Relaxed structures: LaPd5P

In LaPd5P, every Pd atom was replaced by Zn or Pt. Each began in the structure of LaPd5P, and the atoms and the lattice relaxed within its symmetry.

LaPd5P (P4/mmm), relaxed in LDA (VASP):
{"group": "P4/mmm", "cell": {"a": 4.021, "c": 7.041}, "sites": [["La", "1a", 0, 0, 0], ["P", "1d", 0.5, 0.5, 0.5], ["Pd", "1c", 0.5, 0.5, 0], ["Pd", "4i", 0, 0.5, 0.3054]]}

LaPd5P (P4/mmm), relaxed in BEEF-vdW (VASP):
{"group": "P4/mmm", "cell": {"a": 4.148, "c": 7.284}, "sites": [["La", "1a", 0, 0, 0], ["P", "1d", 0.5, 0.5, 0.5], ["Pd", "1c", 0.5, 0.5, 0], ["Pd", "4i", 0, 0.5, 0.3072]]}

LaPd5P (P4/mmm), relaxed in HISS+SOC (our DFT code):
{"group": "P4/mmm", "cell": {"a": 4.092, "c": 7.119}, "sites": [["La", "1a", 0, 0, 0], ["P", "1d", 0.5, 0.5, 0.5], ["Pd", "1c", 0.5, 0.5, 0], ["Pd", "4i", 0, 0.5, 0.307]]}

LaPd5P (P4/mmm), relaxed in optB88-vdW (CP2K):
{"group": "P4/mmm", "cell": {"a": 4.14, "c": 7.266}, "sites": [["La", "1a", 0, 0, 0], ["P", "1d", 0.5, 0.5, 0.5], ["Pd", "1c", 0.5, 0.5, 0], ["Pd", "4i", 0, 0.5, 0.306]]}

LaZn5P (P4/mmm), unstable to distortion according to a learned potential, relaxed in PBEsol (our DFT code):
{"group": "P4/mmm", "cell": {"a": 4.117, "c": 7.987}, "sites": [["La", "1a", 0, 0, 0], ["P", "1d", 0.5, 0.5, 0.5], ["Zn", "1c", 0.5, 0.5, 0], ["Zn", "4i", 0, 0.5, 0.303]]}

LaZn5P (P4/mmm), unstable to distortion according to a learned potential, relaxed in BEEF-vdW (VASP):
{"group": "P4/mmm", "cell": {"a": 4.256, "c": 8.197}, "sites": [["La", "1a", 0, 0, 0], ["P", "1d", 0.5, 0.5, 0.5], ["Zn", "1c", 0.5, 0.5, 0], ["Zn", "4i", 0, 0.5, 0.302]]}

LaZn5P (P4/mmm), unstable to distortion according to a learned potential, relaxed in r2SCAN+SOC (our DFT code):
{"group": "P4/mmm", "cell": {"a": 4.149, "c": 8.134}, "sites": [["La", "1a", 0, 0, 0], ["P", "1d", 0.5, 0.5, 0.5], ["Zn", "1c", 0.5, 0.5, 0], ["Zn", "4i", 0, 0.5, 0.3043]]}

LaZn5P (P4/mmm), unstable to distortion according to a learned potential, relaxed in HSE06 (our DFT code):
{"group": "P4/mmm", "cell": {"a": 4.213, "c": 8.149}, "sites": [["La", "1a", 0, 0, 0], ["P", "1d", 0.5, 0.5, 0.5], ["Zn", "1c", 0.5, 0.5, 0], ["Zn", "4i", 0, 0.5, 0.3041]]}

LaZn5P (P4/mmm), unstable to distortion according to a learned potential, relaxed in HISS+SOC (our DFT code):
{"group": "P4/mmm", "cell": {"a": 4.197, "c": 8.154}, "sites": [["La", "1a", 0, 0, 0], ["P", "1d", 0.5, 0.5, 0.5], ["Zn", "1c", 0.5, 0.5, 0], ["Zn", "4i", 0, 0.5, 0.305]]}

LaZn5P (P4/mmm), unstable to distortion according to a learned potential, relaxed in optB88-vdW (CP2K):
{"group": "P4/mmm", "cell": {"a": 4.247, "c": 8.175}, "sites": [["La", "1a", 0, 0, 0], ["P", "1d", 0.5, 0.5, 0.5], ["Zn", "1c", 0.5, 0.5, 0], ["Zn", "4i", 0, 0.5, 0.3003]]}

LaPt5P (P4/mmm), relaxed in PBEsol (our DFT code):
{"group": "P4/mmm", "cell": {"a": 4.044, "c": 7.218}, "sites": [["La", "1a", 0, 0, 0], ["P", "1d", 0.5, 0.5, 0.5], ["Pt", "1c", 0.5, 0.5, 0], ["Pt", "4i", 0, 0.5, 0.306]]}

LaPt5P (P4/mmm), relaxed in LDA (VASP):
{"group": "P4/mmm", "cell": {"a": 4.028, "c": 7.179}, "sites": [["La", "1a", 0, 0, 0], ["P", "1d", 0.5, 0.5, 0.5], ["Pt", "1c", 0.5, 0.5, 0], ["Pt", "4i", 0, 0.5, 0.3052]]}

LaPt5P (P4/mmm), relaxed in BEEF-vdW (VASP):
{"group": "P4/mmm", "cell": {"a": 4.124, "c": 7.379}, "sites": [["La", "1a", 0, 0, 0], ["P", "1d", 0.5, 0.5, 0.5], ["Pt", "1c", 0.5, 0.5, 0], ["Pt", "4i", 0, 0.5, 0.3072]]}

LaPt5P (P4/mmm), relaxed in r2SCAN+SOC (our DFT code):
{"group": "P4/mmm", "cell": {"a": 4.068, "c": 7.299}, "sites": [["La", "1a", 0, 0, 0], ["P", "1d", 0.5, 0.5, 0.5], ["Pt", "1c", 0.5, 0.5, 0], ["Pt", "4i", 0, 0.5, 0.3076]]}

LaPt5P (P4/mmm), relaxed in HSE06 (our DFT code):
{"group": "P4/mmm", "cell": {"a": 4.062, "c": 7.249}, "sites": [["La", "1a", 0, 0, 0], ["P", "1d", 0.5, 0.5, 0.5], ["Pt", "1c", 0.5, 0.5, 0], ["Pt", "4i", 0, 0.5, 0.3067]]}

LaPt5P (P4/mmm), relaxed in HISS+SOC (our DFT code):
{"group": "P4/mmm", "cell": {"a": 4.051, "c": 7.223}, "sites": [["La", "1a", 0, 0, 0], ["P", "1d", 0.5, 0.5, 0.5], ["Pt", "1c", 0.5, 0.5, 0], ["Pt", "4i", 0, 0.5, 0.3069]]}

LaPt5P (P4/mmm), relaxed in optB88-vdW (CP2K):
{"group": "P4/mmm", "cell": {"a": 4.123, "c": 7.37}, "sites": [["La", "1a", 0, 0, 0], ["P", "1d", 0.5, 0.5, 0.5], ["Pt", "1c", 0.5, 0.5, 0], ["Pt", "4i", 0, 0.5, 0.3061]]}

LaZn5P (P4/mmm), held on the lattice of LaPd5P, relaxed in r2SCAN (our DFT code):
{"group": "P4/mmm", "cell": {"a": 4.089, "c": 7.18}, "sites": [["La", "1a", 0, 0, 0], ["P", "1d", 0.5, 0.5, 0.5], ["Zn", "1c", 0.5, 0.5, 0], ["Zn", "4i", 0, 0.5, 0.3035]]}

LaZn5P (P4/mmm), held on the lattice of LaPd5P, relaxed in PBEsol (our DFT code):
{"group": "P4/mmm", "cell": {"a": 4.047, "c": 7.104}, "sites": [["La", "1a", 0, 0, 0], ["P", "1d", 0.5, 0.5, 0.5], ["Zn", "1c", 0.5, 0.5, 0], ["Zn", "4i", 0, 0.5, 0.3033]]}

LaZn5P (P4/mmm), held on the lattice of LaPd5P, relaxed in BEEF-vdW (VASP):
{"group": "P4/mmm", "cell": {"a": 4.148, "c": 7.284}, "sites": [["La", "1a", 0, 0, 0], ["P", "1d", 0.5, 0.5, 0.5], ["Zn", "1c", 0.5, 0.5, 0], ["Zn", "4i", 0, 0.5, 0.3029]]}

LaZn5P (P4/mmm), held on the lattice of LaPd5P, relaxed in r2SCAN+SOC (our DFT code):
{"group": "P4/mmm", "cell": {"a": 4.088, "c": 7.181}, "sites": [["La", "1a", 0, 0, 0], ["P", "1d", 0.5, 0.5, 0.5], ["Zn", "1c", 0.5, 0.5, 0], ["Zn", "4i", 0, 0.5, 0.3035]]}

LaZn5P (P4/mmm), held on the lattice of LaPd5P, relaxed in HSE06 (our DFT code):
{"group": "P4/mmm", "cell": {"a": 4.089, "c": 7.139}, "sites": [["La", "1a", 0, 0, 0], ["P", "1d", 0.5, 0.5, 0.5], ["Zn", "1c", 0.5, 0.5, 0], ["Zn", "4i", 0, 0.5, 0.3026]]}

LaZn5P (P4/mmm), held on the lattice of LaPd5P, relaxed in HISS+SOC (our DFT code):
{"group": "P4/mmm", "cell": {"a": 4.092, "c": 7.119}, "sites": [["La", "1a", 0, 0, 0], ["P", "1d", 0.5, 0.5, 0.5], ["Zn", "1c", 0.5, 0.5, 0], ["Zn", "4i", 0, 0.5, 0.3035]]}

LaZn5P (P4/mmm), held on the lattice of LaPd5P, relaxed in optB88-vdW (CP2K):
{"group": "P4/mmm", "cell": {"a": 4.14, "c": 7.266}, "sites": [["La", "1a", 0, 0, 0], ["P", "1d", 0.5, 0.5, 0.5], ["Zn", "1c", 0.5, 0.5, 0], ["Zn", "4i", 0, 0.5, 0.3018]]}
